Tetragonal Co2VSi3 from first principles

Co2VSi3 was derived from Co2WSi3 (P-4m2; itself made from CoSi2 by substitution) by replacing W by V.

Our DFT code relaxed the cell in r2SCAN, with our DFT code's soft PAW datasets, plane waves to 500 eV, Gaussian smearing of 0.1 eV. That geometry also served for RPA@r2SCAN (VASP). A copy was also relaxed with the hybrid HSE06 (our DFT code) and PBEsol (our DFT code).

Computing times, on virtual CPUs of a shared AMD EPYC server
Method | k-points | One run
r2SCAN (our DFT code) | 10×10×7 | 50 s on 1 CPU
PBEsol (our DFT code) | 10×10×7 | 28 s on 1 CPU
r2SCAN (our DFT code, second run) | 10×10×7 | 30 s on 1 CPU
MVS (VASP) | 10×10×7 | not given
HSE06 (our DFT code) | 10×10×7 | 49 s on 6 CPUs
RPA@r2SCAN (VASP) | n/a | not given
One run is the wall time to compute the 6-atom cell from scratch, at fixed geometry with those k-points, plus any analysis of its bands, orbitals and charges, which differs between methods. The RPA's time for a cell covers about twenty starts of its program, on the primitive cell and several k-meshes, which count as one run.

The properties listed below are for a state with no moment on Co. The RPA's numerical error is about 5 meV per atom in a crystal with a clear gap and 15 in one without, or at times three times that, so it doesn't resolve smaller differences. Its formation energies count from magnetic elements whose own energies can be 0.1 to 0.2 eV per atom off. HSE06 tends to make a metal's bands too wide and its moments too large, so a GGA is often nearer to measurement. The density of states is a broadened average over interpolated bands, and can be 20% or more from the value at the Fermi level itself.

Property | Method and value
Formation energy (eV/atom) | r2SCAN gives −0.428, HSE06 gives −0.332, PBEsol gives −0.552, RPA@r2SCAN gives −0.335
Volume per atom (Å³) | r2SCAN gives 12.87, HSE06 gives 12.70, PBEsol gives 12.79
Bulk modulus (GPa) | HSE06 gives 205, PBEsol gives 198
Density of states at E_F (states/eV per atom) | r2SCAN gives 0.44, HSE06 gives 0.29, PBEsol gives 0.47
Shear modulus (GPa) | HSE06 gives 94, PBEsol gives 86
Debye temperature from elasticity (K) | HSE06 gives 589, PBEsol gives 564

It has no band gap in r2SCAN, and the states at the Fermi level are mainly V d, Co d and Si p. It has none in HSE06 either.

At 0 K, r2SCAN finds no imaginary vibration at the zone centre.

Tetragonal, P-4m2 (No. 115), with a = 3.755 Å, c = 5.478 Å
Si 1c (1/2, 1/2, 1/2), 1a (0, 0, 0), 1d (0, 0, 1/2)
Co 2g (0, 1/2, 0.245)
V 1b (1/2, 1/2, 0)